Relaxed structures: YNi2Si2

Hydrostatic pressure was applied to YNi2Si2. The atoms and the lattice relaxed at each pressure.

YNi2Si2 (I4/mmm), relaxed in PW91 (SIESTA):
{"group": "I4/mmm", "cell": {"a": 3.978, "c": 9.559}, "sites": [["Ni", "4d", 0, 0.5, 0.25], ["Si", "4e", 0, 0, 0.3734], ["Y", "2a", 0, 0, 0]]}

YNi2Si2 (I4/mmm), at 2 GPa, relaxed in PBEsol (VASP):
{"group": "I4/mmm", "cell": {"a": 3.907, "c": 9.413}, "sites": [["Ni", "4d", 0, 0.5, 0.25], ["Si", "4e", 0, 0, 0.3729], ["Y", "2a", 0, 0, 0]]}

YNi2Si2 (I4/mmm), at 2 GPa, relaxed in PW91 (SIESTA):
{"group": "I4/mmm", "cell": {"a": 3.96, "c": 9.518}, "sites": [["Ni", "4d", 0, 0.5, 0.25], ["Si", "4e", 0, 0, 0.3737], ["Y", "2a", 0, 0, 0]]}

YNi2Si2 (I4/mmm), at 4 GPa, relaxed in PBEsol (VASP):
{"group": "I4/mmm", "cell": {"a": 3.89, "c": 9.38}, "sites": [["Ni", "4d", 0, 0.5, 0.25], ["Si", "4e", 0, 0, 0.3733], ["Y", "2a", 0, 0, 0]]}

YNi2Si2 (I4/mmm), at 4 GPa, relaxed in PW91 (SIESTA):
{"group": "I4/mmm", "cell": {"a": 3.941, "c": 9.483}, "sites": [["Ni", "4d", 0, 0.5, 0.25], ["Si", "4e", 0, 0, 0.374], ["Y", "2a", 0, 0, 0]]}

YNi2Si2 (I4/mmm), at 6 GPa, relaxed in PBEsol (VASP):
{"group": "I4/mmm", "cell": {"a": 3.873, "c": 9.349}, "sites": [["Ni", "4d", 0, 0.5, 0.25], ["Si", "4e", 0, 0, 0.3736], ["Y", "2a", 0, 0, 0]]}

YNi2Si2 (I4/mmm), at 6 GPa, relaxed in PW91 (SIESTA):
{"group": "I4/mmm", "cell": {"a": 3.921, "c": 9.455}, "sites": [["Ni", "4d", 0, 0.5, 0.25], ["Si", "4e", 0, 0, 0.3744], ["Y", "2a", 0, 0, 0]]}

YNi2Si2 (I4/mmm), at 8 GPa, relaxed in PBEsol (VASP):
{"group": "I4/mmm", "cell": {"a": 3.857, "c": 9.319}, "sites": [["Ni", "4d", 0, 0.5, 0.25], ["Si", "4e", 0, 0, 0.3739], ["Y", "2a", 0, 0, 0]]}

YNi2Si2 (I4/mmm), at 8 GPa, relaxed in PW91 (SIESTA):
{"group": "I4/mmm", "cell": {"a": 3.902, "c": 9.431}, "sites": [["Ni", "4d", 0, 0.5, 0.25], ["Si", "4e", 0, 0, 0.3747], ["Y", "2a", 0, 0, 0]]}
